Relaxed structures: Ir4CoAl5

Biaxial strain was applied to Ir4CoAl5 in the (001) plane. Positive strain is tensile. The atoms and the rest of the lattice relaxed, so that the only stress is the imposed one.

Ir4CoAl5 (P4/mmm), spin-polarized, relaxed in r2SCAN (VASP):
{"group": "P4/mmm", "cell": {"a": 2.97, "c": 14.779}, "sites": [["Al", "1d", 0.5, 0.5, 0.5], ["Al", "2h", 0.5, 0.5, 0.09], ["Al", "2h", 0.5, 0.5, 0.2947], ["Co", "1a", 0, 0, 0], ["Ir", "2g", 0, 0, 0.1941], ["Ir", "2g", 0, 0, 0.3982]]}

Ir4CoAl5 (P4/mmm), -1.2% biaxial strain in the (001) plane, spin-polarized, relaxed in r2SCAN (VASP):
{"group": "P4/mmm", "cell": {"a": 2.934, "c": 15.017}, "sites": [["Al", "1d", 0.5, 0.5, 0.5], ["Al", "2h", 0.5, 0.5, 0.0905], ["Al", "2h", 0.5, 0.5, 0.2954], ["Co", "1a", 0, 0, 0], ["Ir", "2g", 0, 0, 0.195], ["Ir", "2g", 0, 0, 0.3986]]}

Ir4CoAl5 (P4/mmm), -1.2% biaxial strain in the (001) plane, spin-polarized, relaxed in PBEsol (VASP):
{"group": "P4/mmm", "cell": {"a": 2.928, "c": 14.96}, "sites": [["Al", "1d", 0.5, 0.5, 0.5], ["Al", "2h", 0.5, 0.5, 0.0899], ["Al", "2h", 0.5, 0.5, 0.2948], ["Co", "1a", 0, 0, 0], ["Ir", "2g", 0, 0, 0.1936], ["Ir", "2g", 0, 0, 0.3978]]}

Ir4CoAl5 (P4/mmm), +1.2% biaxial strain in the (001) plane, spin-polarized, relaxed in r2SCAN (VASP):
{"group": "P4/mmm", "cell": {"a": 3.005, "c": 14.649}, "sites": [["Al", "1d", 0.5, 0.5, 0.5], ["Al", "2h", 0.5, 0.5, 0.0903], ["Al", "2h", 0.5, 0.5, 0.2947], ["Co", "1a", 0, 0, 0], ["Ir", "2g", 0, 0, 0.1941], ["Ir", "2g", 0, 0, 0.3982]]}

Ir4CoAl5 (P4/mmm), +1.2% biaxial strain in the (001) plane, spin-polarized, relaxed in PBEsol (VASP):
{"group": "P4/mmm", "cell": {"a": 2.999, "c": 14.633}, "sites": [["Al", "1d", 0.5, 0.5, 0.5], ["Al", "2h", 0.5, 0.5, 0.0904], ["Al", "2h", 0.5, 0.5, 0.2949], ["Co", "1a", 0, 0, 0], ["Ir", "2g", 0, 0, 0.194], ["Ir", "2g", 0, 0, 0.3981]]}

Ir4CoAl5 (P4/mmm), +2.4% biaxial strain in the (001) plane, spin-polarized, relaxed in r2SCAN (VASP):
{"group": "P4/mmm", "cell": {"a": 3.041, "c": 14.54}, "sites": [["Al", "1d", 0.5, 0.5, 0.5], ["Al", "2h", 0.5, 0.5, 0.0906], ["Al", "2h", 0.5, 0.5, 0.2947], ["Co", "1a", 0, 0, 0], ["Ir", "2g", 0, 0, 0.1941], ["Ir", "2g", 0, 0, 0.3982]]}

Ir4CoAl5 (P4/mmm), +2.4% biaxial strain in the (001) plane, spin-polarized, relaxed in PBEsol (VASP):
{"group": "P4/mmm", "cell": {"a": 3.035, "c": 14.512}, "sites": [["Al", "1d", 0.5, 0.5, 0.5], ["Al", "2h", 0.5, 0.5, 0.0908], ["Al", "2h", 0.5, 0.5, 0.2949], ["Co", "1a", 0, 0, 0], ["Ir", "2g", 0, 0, 0.194], ["Ir", "2g", 0, 0, 0.3982]]}

Ir4CoAl5 (P4/mmm), +2.4% biaxial strain in the (001) plane, other dimensions held, spin-polarized, relaxed in r2SCAN (VASP):
{"group": "P4/mmm", "cell": {"a": 3.041, "c": 14.779}, "sites": [["Al", "1d", 0.5, 0.5, 0.5], ["Al", "2h", 0.5, 0.5, 0.0907], ["Al", "2h", 0.5, 0.5, 0.2949], ["Co", "1a", 0, 0, 0], ["Ir", "2g", 0, 0, 0.1944], ["Ir", "2g", 0, 0, 0.3983]]}

Ir4CoAl5 (P4/mmm), +2.4% biaxial strain in the (001) plane, other dimensions held, spin-polarized, relaxed in PBEsol (VASP):
{"group": "P4/mmm", "cell": {"a": 3.035, "c": 14.766}, "sites": [["Al", "1d", 0.5, 0.5, 0.5], ["Al", "2h", 0.5, 0.5, 0.0909], ["Al", "2h", 0.5, 0.5, 0.2951], ["Co", "1a", 0, 0, 0], ["Ir", "2g", 0, 0, 0.1943], ["Ir", "2g", 0, 0, 0.3983]]}
